Relaxed structures: Pd2InF8

A uniaxial stress strained Pd2InF8 along [010]. Positive strain is tensile. Indices refer to the conventional cell of the ordered crystal (C2/m). The atoms and the rest of the lattice relaxed, so that the only stress is the imposed one.

Pd2InF8 (C2/m), relaxed in PBEsol (our DFT code):
{"group": "C2/m", "cell": {"a": 9.071, "b": 6.829, "c": 4.984, "beta": 97.93}, "sites": [["F", "4i", 0.0941, 0.5, 0.7298], ["F", "4i", 0.1663, 0, 0.7536], ["F", "8j", 0.1173, 0.2121, 0.2464], ["In", "2a", 0, 0, 0], ["Pd", "4i", 0.1157, 0.5, 0.2454]]}

Pd2InF8 (C2/m), relaxed in HISS (our DFT code):
{"group": "C2/m", "cell": {"a": 9.102, "b": 6.87, "c": 4.969, "beta": 97.74}, "sites": [["F", "4i", 0.0926, 0.5, 0.7283], ["F", "4i", 0.1697, 0, 0.7659], ["F", "8j", 0.1121, 0.2154, 0.2389], ["In", "2a", 0, 0, 0], ["Pd", "4i", 0.1149, 0.5, 0.2457]]}

Pd2InF8 (C2/m), relaxed in LDA (SIESTA):
{"group": "C2/m", "cell": {"a": 8.786, "b": 6.734, "c": 4.699, "beta": 101.03}, "sites": [["F", "4i", 0.0908, 0.5, 0.7506], ["F", "4i", 0.1421, 0, 0.7009], ["F", "8j", 0.1395, 0.2099, 0.2522], ["In", "2a", 0, 0, 0], ["Pd", "4i", 0.132, 0.5, 0.2651]]}

Pd2InF8 (C2/m), -1% uniaxial strain along [010], relaxed in r2SCAN (our DFT code):
{"group": "C2/m", "cell": {"a": 9.066, "b": 6.792, "c": 4.931, "beta": 99.46}, "sites": [["F", "4i", 0.0911, 0.5, 0.7374], ["F", "4i", 0.1594, 0, 0.7454], ["F", "8j", 0.123, 0.2101, 0.2492], ["In", "2a", 0, 0, 0], ["Pd", "4i", 0.1218, 0.5, 0.2538]]}

Pd2InF8 (C2/m), -1% uniaxial strain along [010], relaxed in PBEsol (our DFT code):
{"group": "C2/m", "cell": {"a": 9.13, "b": 6.761, "c": 4.974, "beta": 97.17}, "sites": [["F", "4i", 0.092, 0.5, 0.7319], ["F", "4i", 0.166, 0, 0.7513], ["F", "8j", 0.1186, 0.2098, 0.2469], ["In", "2a", 0, 0, 0], ["Pd", "4i", 0.1172, 0.5, 0.246]]}

Pd2InF8 (C2/m), -1% uniaxial strain along [010], relaxed in HSE06 (our DFT code):
{"group": "C2/m", "cell": {"a": 9.17, "b": 6.803, "c": 5.052, "beta": 96.94}, "sites": [["F", "4i", 0.091, 0.5, 0.7278], ["F", "4i", 0.17, 0, 0.7655], ["F", "8j", 0.1134, 0.2122, 0.2406], ["In", "2a", 0, 0, 0], ["Pd", "4i", 0.1151, 0.5, 0.2443]]}

Pd2InF8 (C2/m), -1% uniaxial strain along [010], relaxed in HISS (our DFT code):
{"group": "C2/m", "cell": {"a": 9.142, "b": 6.8, "c": 4.974, "beta": 97.33}, "sites": [["F", "4i", 0.0912, 0.5, 0.7286], ["F", "4i", 0.1699, 0, 0.7658], ["F", "8j", 0.113, 0.2133, 0.2406], ["In", "2a", 0, 0, 0], ["Pd", "4i", 0.1156, 0.5, 0.2462]]}

Pd2InF8 (C2/m), -1% uniaxial strain along [010], relaxed in LDA (SIESTA):
{"group": "C2/m", "cell": {"a": 8.825, "b": 6.666, "c": 4.709, "beta": 100.32}, "sites": [["F", "4i", 0.0886, 0.5, 0.7519], ["F", "4i", 0.1423, 0, 0.7006], ["F", "8j", 0.1408, 0.2076, 0.2521], ["In", "2a", 0, 0, 0], ["Pd", "4i", 0.1331, 0.5, 0.2652]]}

Pd2InF8 (C2/m), -0.5% uniaxial strain along [010], relaxed in r2SCAN (our DFT code):
{"group": "C2/m", "cell": {"a": 9.04, "b": 6.826, "c": 4.932, "beta": 99.84}, "sites": [["F", "4i", 0.092, 0.5, 0.7368], ["F", "4i", 0.1593, 0, 0.7458], ["F", "8j", 0.1225, 0.2112, 0.2489], ["In", "2a", 0, 0, 0], ["Pd", "4i", 0.1213, 0.5, 0.2536]]}

Pd2InF8 (C2/m), -0.5% uniaxial strain along [010], relaxed in PBEsol (our DFT code):
{"group": "C2/m", "cell": {"a": 9.109, "b": 6.795, "c": 4.971, "beta": 97.39}, "sites": [["F", "4i", 0.0927, 0.5, 0.7319], ["F", "4i", 0.1659, 0, 0.7511], ["F", "8j", 0.1181, 0.2108, 0.2463], ["In", "2a", 0, 0, 0], ["Pd", "4i", 0.1168, 0.5, 0.246]]}

Pd2InF8 (C2/m), -0.5% uniaxial strain along [010], relaxed in HSE06 (our DFT code):
{"group": "C2/m", "cell": {"a": 9.15, "b": 6.837, "c": 5.049, "beta": 97.14}, "sites": [["F", "4i", 0.0918, 0.5, 0.7278], ["F", "4i", 0.1699, 0, 0.7654], ["F", "8j", 0.113, 0.2133, 0.2399], ["In", "2a", 0, 0, 0], ["Pd", "4i", 0.1146, 0.5, 0.244]]}

Pd2InF8 (C2/m), -0.5% uniaxial strain along [010], relaxed in HISS (our DFT code):
{"group": "C2/m", "cell": {"a": 9.122, "b": 6.834, "c": 4.971, "beta": 97.54}, "sites": [["F", "4i", 0.0919, 0.5, 0.7286], ["F", "4i", 0.1698, 0, 0.7658], ["F", "8j", 0.1126, 0.2143, 0.2399], ["In", "2a", 0, 0, 0], ["Pd", "4i", 0.1152, 0.5, 0.246]]}

Pd2InF8 (C2/m), -0.5% uniaxial strain along [010], relaxed in LDA (SIESTA):
{"group": "C2/m", "cell": {"a": 8.807, "b": 6.7, "c": 4.703, "beta": 100.66}, "sites": [["F", "4i", 0.0896, 0.5, 0.7511], ["F", "4i", 0.1422, 0, 0.7006], ["F", "8j", 0.1402, 0.2087, 0.252], ["In", "2a", 0, 0, 0], ["Pd", "4i", 0.1326, 0.5, 0.2651]]}

Pd2InF8 (C2/m), +0.5% uniaxial strain along [010], relaxed in r2SCAN (our DFT code):
{"group": "C2/m", "cell": {"a": 8.997, "b": 6.895, "c": 4.927, "beta": 100.28}, "sites": [["F", "4i", 0.0936, 0.5, 0.7367], ["F", "4i", 0.1589, 0, 0.7453], ["F", "8j", 0.1216, 0.2133, 0.2475], ["In", "2a", 0, 0, 0], ["Pd", "4i", 0.1205, 0.5, 0.2533]]}

Pd2InF8 (C2/m), +0.5% uniaxial strain along [010], relaxed in PBEsol (our DFT code):
{"group": "C2/m", "cell": {"a": 9.046, "b": 6.863, "c": 4.985, "beta": 98.2}, "sites": [["F", "4i", 0.0951, 0.5, 0.7292], ["F", "4i", 0.1663, 0, 0.7542], ["F", "8j", 0.1166, 0.2132, 0.2459], ["In", "2a", 0, 0, 0], ["Pd", "4i", 0.115, 0.5, 0.2452]]}

Pd2InF8 (C2/m), +0.5% uniaxial strain along [010], relaxed in HSE06 (our DFT code):
{"group": "C2/m", "cell": {"a": 9.109, "b": 6.906, "c": 5.048, "beta": 97.52}, "sites": [["F", "4i", 0.0934, 0.5, 0.727], ["F", "4i", 0.1701, 0, 0.7665], ["F", "8j", 0.1117, 0.2154, 0.2386], ["In", "2a", 0, 0, 0], ["Pd", "4i", 0.1135, 0.5, 0.2437]]}

Pd2InF8 (C2/m), +0.5% uniaxial strain along [010], relaxed in HISS (our DFT code):
{"group": "C2/m", "cell": {"a": 9.085, "b": 6.903, "c": 4.967, "beta": 97.88}, "sites": [["F", "4i", 0.0933, 0.5, 0.728], ["F", "4i", 0.1699, 0, 0.7663], ["F", "8j", 0.1114, 0.2164, 0.2384], ["In", "2a", 0, 0, 0], ["Pd", "4i", 0.1144, 0.5, 0.2457]]}

Pd2InF8 (C2/m), +0.5% uniaxial strain along [010], relaxed in LDA (SIESTA):
{"group": "C2/m", "cell": {"a": 8.767, "b": 6.767, "c": 4.694, "beta": 101.34}, "sites": [["F", "4i", 0.0917, 0.5, 0.7502], ["F", "4i", 0.142, 0, 0.7008], ["F", "8j", 0.1389, 0.2111, 0.2521], ["In", "2a", 0, 0, 0], ["Pd", "4i", 0.1316, 0.5, 0.2651]]}

Pd2InF8 (C2/m), +1% uniaxial strain along [010], relaxed in r2SCAN (our DFT code):
{"group": "C2/m", "cell": {"a": 8.975, "b": 6.929, "c": 4.926, "beta": 100.53}, "sites": [["F", "4i", 0.0944, 0.5, 0.7366], ["F", "4i", 0.1586, 0, 0.7451], ["F", "8j", 0.1211, 0.2143, 0.2469], ["In", "2a", 0, 0, 0], ["Pd", "4i", 0.1201, 0.5, 0.2532]]}

Pd2InF8 (C2/m), +1% uniaxial strain along [010], relaxed in PBEsol (our DFT code):
{"group": "C2/m", "cell": {"a": 9.022, "b": 6.897, "c": 4.985, "beta": 98.46}, "sites": [["F", "4i", 0.096, 0.5, 0.7289], ["F", "4i", 0.1662, 0, 0.7544], ["F", "8j", 0.1161, 0.2142, 0.2453], ["In", "2a", 0, 0, 0], ["Pd", "4i", 0.1145, 0.5, 0.2451]]}

Pd2InF8 (C2/m), +1% uniaxial strain along [010], relaxed in HSE06 (our DFT code):
{"group": "C2/m", "cell": {"a": 9.089, "b": 6.941, "c": 5.046, "beta": 97.69}, "sites": [["F", "4i", 0.0942, 0.5, 0.7267], ["F", "4i", 0.1702, 0, 0.7668], ["F", "8j", 0.1111, 0.2164, 0.2378], ["In", "2a", 0, 0, 0], ["Pd", "4i", 0.113, 0.5, 0.2434]]}

Pd2InF8 (C2/m), +1% uniaxial strain along [010], relaxed in HISS (our DFT code):
{"group": "C2/m", "cell": {"a": 9.065, "b": 6.937, "c": 4.966, "beta": 98.04}, "sites": [["F", "4i", 0.0941, 0.5, 0.7278], ["F", "4i", 0.1699, 0, 0.7664], ["F", "8j", 0.1108, 0.2174, 0.2375], ["In", "2a", 0, 0, 0], ["Pd", "4i", 0.1139, 0.5, 0.2454]]}

Pd2InF8 (C2/m), +1% uniaxial strain along [010], relaxed in LDA (SIESTA):
{"group": "C2/m", "cell": {"a": 8.747, "b": 6.801, "c": 4.688, "beta": 101.66}, "sites": [["F", "4i", 0.0928, 0.5, 0.7497], ["F", "4i", 0.1419, 0, 0.7007], ["F", "8j", 0.1383, 0.2122, 0.252], ["In", "2a", 0, 0, 0], ["Pd", "4i", 0.131, 0.5, 0.265]]}

Pd2InF8 (C2/m), +1% uniaxial strain along [010], other dimensions held, relaxed in r2SCAN (our DFT code):
{"group": "C2/m", "cell": {"a": 9.019, "b": 6.929, "c": 4.928, "beta": 100.02}, "sites": [["F", "4i", 0.0936, 0.5, 0.7359], ["F", "4i", 0.1601, 0, 0.747], ["F", "8j", 0.1201, 0.2141, 0.2458], ["In", "2a", 0, 0, 0], ["Pd", "4i", 0.1197, 0.5, 0.2519]]}

Pd2InF8 (C2/m), +1% uniaxial strain along [010], other dimensions held, relaxed in PBEsol (our DFT code):
{"group": "C2/m", "cell": {"a": 9.071, "b": 6.897, "c": 4.984, "beta": 97.93}, "sites": [["F", "4i", 0.0951, 0.5, 0.7285], ["F", "4i", 0.1674, 0, 0.756], ["F", "8j", 0.1153, 0.2141, 0.2441], ["In", "2a", 0, 0, 0], ["Pd", "4i", 0.1143, 0.5, 0.244]]}

Pd2InF8 (C2/m), +1% uniaxial strain along [010], other dimensions held, relaxed in HSE06 (our DFT code):
{"group": "C2/m", "cell": {"a": 9.129, "b": 6.941, "c": 5.049, "beta": 97.36}, "sites": [["F", "4i", 0.0934, 0.5, 0.7264], ["F", "4i", 0.171, 0, 0.7683], ["F", "8j", 0.1106, 0.2162, 0.237], ["In", "2a", 0, 0, 0], ["Pd", "4i", 0.1129, 0.5, 0.2426]]}

Pd2InF8 (C2/m), +1% uniaxial strain along [010], other dimensions held, relaxed in HISS (our DFT code):
{"group": "C2/m", "cell": {"a": 9.104, "b": 6.937, "c": 4.968, "beta": 97.71}, "sites": [["F", "4i", 0.0932, 0.5, 0.7275], ["F", "4i", 0.1707, 0, 0.768], ["F", "8j", 0.1103, 0.2172, 0.2367], ["In", "2a", 0, 0, 0], ["Pd", "4i", 0.1138, 0.5, 0.2445]]}

Pd2InF8 (C2/m), +1% uniaxial strain along [010], other dimensions held, relaxed in LDA (SIESTA):
{"group": "C2/m", "cell": {"a": 8.784, "b": 6.801, "c": 4.699, "beta": 101.03}, "sites": [["F", "4i", 0.092, 0.5, 0.7494], ["F", "4i", 0.1434, 0, 0.7023], ["F", "8j", 0.1372, 0.2119, 0.2508], ["In", "2a", 0, 0, 0], ["Pd", "4i", 0.1305, 0.5, 0.2636]]}
